Relaxed structures: InGa2Al2As5

Films of InGa2Al2As5 with (010) faces were cut to different thicknesses. Each has the bulk's composition, and bare surfaces. Indices refer to the conventional cell of the ordered crystal (Imm2). On the tetragonal axes of the simpler crystal in which Al and Ga aren't told apart, (010) is of the type {100}. The in-plane lattice was held at the bulk's, and all atoms relaxed.

InGa2Al2As5 (Imm2), relaxed in LDA (VASP):
{"group": "Imm2", "cell": {"a": 4.036, "b": 4.04, "c": 28.534}, "sites": [["Al", "2b", 0, 0.5, 0.204], ["Al", "2b", 0, 0.5, 0.8017], ["As", "2a", 0, 0, 0.156], ["As", "2a", 0, 0, 0.3504], ["As", "2a", 0, 0, 0.5435], ["As", "2a", 0, 0, 0.753], ["As", "2a", 0, 0, 0.9473], ["Ga", "2b", 0, 0.5, 0.3989], ["Ga", "2b", 0, 0.5, 0.9956], ["In", "2b", 0, 0.5, 0.5996]]}

The (010) surface of InGa2Al2As5 (Imm2), 4.0 Å film, relaxed in LDA (VASP):
20
Lattice="4.036 0 0 0 28.5307 0 0 0 15.0203" pbc="T T F"
As 0 4.495 6.05
As 0 21.143 6.064
As 0 9.452 6.269
As 0 15.516 6.427
As 0 26.693 6.554
In 2.018 3.309 7.079
Al 2.018 20.354 7.186
Ga 2.018 14.476 7.263
Al 2.018 8.632 7.353
Ga 2.018 25.715 7.463
Ga 0 11.45 7.557
Al 0 22.898 7.667
Ga 0 0.211 7.758
Al 0 6.088 7.834
In 0 17.575 7.941
As 2.018 12.427 8.466
As 2.018 1.251 8.593
As 2.018 23.718 8.751
As 2.018 6.877 8.956
As 2.018 18.76 8.97

The (010) surface of InGa2Al2As5 (Imm2), 6.1 Å film, relaxed in LDA (VASP):
30
Lattice="4.036 0 0 0 28.5307 0 0 0 17.0406" pbc="T T F"
As 0 15.52 6.178
As 0 4.529 6.26
As 0 10.045 6.288
As 0 21.465 6.302
As 0 27.059 6.3
In 2.018 3.081 6.846
Al 2.018 8.841 6.893
Ga 2.018 14.355 6.867
Al 2.018 20.27 6.914
Ga 2.018 25.853 6.907
As 2.018 1.064 8.52
Al 0 5.568 8.52
As 2.018 7.016 8.52
Ga 0 11.128 8.52
As 2.018 12.569 8.52
In 0 16.77 8.52
As 2.018 18.434 8.52
Al 0 22.586 8.52
As 2.018 24.027 8.52
Ga 0 28.158 8.52
Al 2.018 8.841 10.148
Al 2.018 20.27 10.127
Ga 2.018 25.853 10.134
In 2.018 3.081 10.194
Ga 2.018 14.355 10.174
As 0 21.465 10.738
As 0 27.059 10.74
As 0 4.529 10.781
As 0 10.045 10.752
As 0 15.52 10.862

The (010) surface of InGa2Al2As5 (Imm2), 8.1 Å film, relaxed in LDA (VASP):
40
Lattice="4.036 0 0 0 28.5307 0 0 0 19.0609" pbc="T T F"
As 0 4.542 6.193
As 0 15.501 6.179
As 0 27.028 6.25
As 0 10.063 6.32
As 0 21.463 6.291
In 2.018 3.166 6.936
Al 2.018 8.917 7.042
Ga 2.018 14.41 6.989
Al 2.018 20.349 7.045
Ga 2.018 25.893 6.979
Al 0 5.653 8.368
In 0 16.911 8.391
Al 0 22.696 8.403
Ga 0 28.268 8.355
As 2.018 1.125 8.495
Ga 0 11.254 8.453
As 2.018 7.057 8.585
As 2.018 12.651 8.633
As 2.018 18.529 8.628
As 2.018 24.097 8.571
As 0 4.263 10.433
As 0 26.916 10.428
As 0 9.831 10.49
As 0 21.323 10.476
As 0 15.39 10.566
Ga 2.018 25.52 10.608
In 2.018 2.646 10.67
Al 2.018 8.431 10.658
Ga 2.018 14.003 10.706
Al 2.018 19.918 10.693
Al 0 6.083 12.016
Al 0 23.182 12.019
Ga 0 0.145 12.072
Ga 0 11.628 12.082
In 0 17.431 12.125
As 2.018 24.328 12.741
As 2.018 7.198 12.77
As 2.018 12.762 12.811
As 2.018 1.235 12.882
As 2.018 18.808 12.868
